Relaxed structures: Au5Cu3Sn8

One point defect at a time was put into Au5Cu3Sn8: Au interstitial; N interstitial. The perfect cell has 48 atoms. Its lattice was held, and the atoms relaxed.

A neutral Au interstitial in Au5Cu3Sn8 (P3m1), 48-atom cell, relaxed in r2SCAN:
{"group": "P31m", "cell": {"a": 7.415, "c": 21.451}, "sites": [["Au", "1a", 0, 0, 0.3127], ["Au", "3c", 0, 0.3295, 0.9994], ["Au", "3c", 0, 0.3306, 0.6259], ["Au", "3c", 0, 0.3355, 0.8673], ["Au", "3c", 0, 0.3422, 0.4934], ["Au", "3c", 0, 0.3424, 0.1316], ["Cu", "3c", 0, 0.3232, 0.2532], ["Cu", "3c", 0, 0.3238, 0.3716], ["Cu", "3c", 0, 0.3346, 0.7467], ["Sn", "1a", 0, 0, 0.1814], ["Sn", "1a", 0, 0, 0.4435], ["Sn", "1a", 0, 0, 0.6932], ["Sn", "1a", 0, 0, 0.9309], ["Sn", "2b", "1/3", "2/3", 0.2001], ["Sn", "2b", "1/3", "2/3", 0.4249], ["Sn", "2b", "1/3", "2/3", 0.691], ["Sn", "2b", "1/3", "2/3", 0.9341], ["Sn", "3c", 0, 0.632, 0.3123], ["Sn", "3c", 0, 0.6657, 0.5612], ["Sn", "3c", 0, 0.6657, 0.0637], ["Sn", "3c", 0, 0.6665, 0.8021]]}

A neutral Au interstitial in Au5Cu3Sn8 (P3m1), 48-atom cell, relaxed in PBEsol:
{"group": "P31m", "cell": {"a": 7.379, "c": 21.274}, "sites": [["Au", "1a", 0, 0, 0.3127], ["Au", "3c", 0, 0.3301, 0.9993], ["Au", "3c", 0, 0.3309, 0.6258], ["Au", "3c", 0, 0.3353, 0.8676], ["Au", "3c", 0, 0.3429, 0.4936], ["Au", "3c", 0, 0.3431, 0.1313], ["Cu", "3c", 0, 0.3213, 0.253], ["Cu", "3c", 0, 0.322, 0.3717], ["Cu", "3c", 0, 0.3345, 0.7468], ["Sn", "1a", 0, 0, 0.1811], ["Sn", "1a", 0, 0, 0.4438], ["Sn", "1a", 0, 0, 0.6931], ["Sn", "1a", 0, 0, 0.931], ["Sn", "2b", "1/3", "2/3", 0.1997], ["Sn", "2b", "1/3", "2/3", 0.4252], ["Sn", "2b", "1/3", "2/3", 0.6911], ["Sn", "2b", "1/3", "2/3", 0.9339], ["Sn", "3c", 0, 0.6309, 0.3122], ["Sn", "3c", 0, 0.6663, 0.5612], ["Sn", "3c", 0, 0.6664, 0.0637], ["Sn", "3c", 0, 0.6666, 0.8023]]}

A neutral N interstitial in Au5Cu3Sn8 (P3m1), 48-atom cell, relaxed in r2SCAN:
49
Lattice="6.4217 -3.7075 0 6.4217 3.7075 0 0 0 21.4513" pbc="T T T"
Au 0.048 -0.002 -0.002
Sn 2.186 -1.247 1.422
Sn 6.474 -1.234 1.365
Sn 4.327 2.458 1.429
Au 0.034 0.007 2.835
Au 4.329 -0.009 2.839
Au 8.584 -0.012 2.83
Sn 4.301 -2.48 4.229
Sn 2.165 1.231 4.242
Sn 6.448 1.229 4.241
Cu 4.298 -0.009 5.431
Cu 8.576 -0.012 5.44
Cu 6.431 3.7 5.425
Sn 6.426 -1.243 6.623
Sn 4.274 2.463 6.623
Sn 8.564 2.454 6.615
Au 4.256 -0.005 8.025
Au 6.407 3.696 8.015
Au 8.546 -0.005 8.058
Sn 8.518 -2.473 9.445
Sn 6.387 1.222 9.447
Sn 10.674 1.228 9.458
Au 4.201 -0.021 10.866
Au 8.494 0.008 10.94
Au 6.395 3.686 10.861
Sn 10.661 -1.238 12.232
Sn 6.376 -1.275 12.26
Sn 8.545 2.435 12.328
Cu 0.035 0.015 13.466
Cu 4.296 -0.041 13.455
Cu 8.58 -0.152 13.61
Sn 2.187 1.075 14.644
Sn 4.426 -2.405 14.664
Sn 6.004 1.525 14.741
N 7.366 0.028 15.158
Cu 6.555 -3.622 15.995
Cu 4.189 -0.003 15.968
Cu 9.039 0.13 16.073
Sn 6.544 -1.133 16.86
Sn 2.228 -1.193 17.312
Sn 4.414 2.478 17.288
Au 0.071 -0.013 18.614
Au 4.465 0.006 18.566
Au 8.504 -0.036 18.59
Sn 4.347 -2.469 19.978
Sn 2.21 1.209 20
Sn 6.485 1.21 20.135
Au 4.288 -0.029 21.436
Au 8.693 -0.011 21.423

A neutral N interstitial in Au5Cu3Sn8 (P3m1), 48-atom cell, relaxed in PBEsol:
49
Lattice="6.3901 -3.6893 0 6.3901 3.6893 0 0 0 21.2742" pbc="T T T"
Sn 2.17 -1.237 1.406
Sn 6.44 -1.225 1.36
Sn 4.305 2.449 1.414
Au 0.033 0.011 2.805
Au 4.304 -0.007 2.807
Au 8.545 -0.008 2.802
Sn 4.281 -2.464 4.192
Sn 2.154 1.226 4.2
Sn 6.416 1.227 4.198
Cu 0.011 -0.003 5.38
Cu 4.279 -0.005 5.384
Cu 8.532 -0.008 5.393
Sn 6.396 -1.234 6.575
Sn 8.523 2.447 6.564
Sn 4.257 2.454 6.57
Au 4.238 -0.004 7.963
Au 8.514 -0.003 7.99
Au 6.38 3.679 7.957
Sn 8.485 -2.458 9.371
Sn 6.362 1.218 9.369
Sn 10.632 1.224 9.383
Au 4.197 -0.021 10.778
Au 8.462 0.012 10.834
Au 6.377 3.673 10.777
Sn 10.618 -1.226 12.124
Sn 6.357 -1.248 12.18
Sn 8.506 2.428 12.227
Cu 6.437 -3.653 13.362
Cu 4.261 -0.033 13.352
Cu 8.553 -0.111 13.47
Sn 4.391 -2.406 14.554
Sn 2.185 1.117 14.561
Sn 5.984 1.513 14.61
N 7.311 -0.035 14.989
Cu 4.184 -0.016 15.843
Cu 0.125 0.065 15.86
Cu 8.963 0.067 15.927
Sn 6.496 -1.156 16.772
Sn 2.202 -1.215 17.133
Sn 4.386 2.452 17.16
Au 4.414 -0.013 18.423
Au 8.474 -0.033 18.445
Au 0.075 0.008 18.457
Sn 4.316 -2.462 19.82
Sn 2.198 1.207 19.842
Sn 6.448 1.218 19.942
Au 8.631 -0.008 21.25
Au 0.043 0.002 21.268
Au 4.274 -0.023 21.257
